Relaxed structures: AlBNSb

In AlBNSb, every Al atom was replaced by Ga or In. Each began in the structure of AlBNSb, and the atoms and the lattice relaxed within its symmetry.

GaBNSb (Pmm2), held on the lattice of AlBNSb, relaxed in PBEsol (VASP):
{"group": "Pmm2", "cell": {"a": 2.767, "b": 3.78, "c": 5.517}, "sites": [["B", "1d", 0.5, 0.5, 0.5859], ["Ga", "1a", 0, 0, 0.8725], ["N", "1b", 0, 0.5, 0.7132], ["Sb", "1c", 0.5, 0, 0.3284]]}
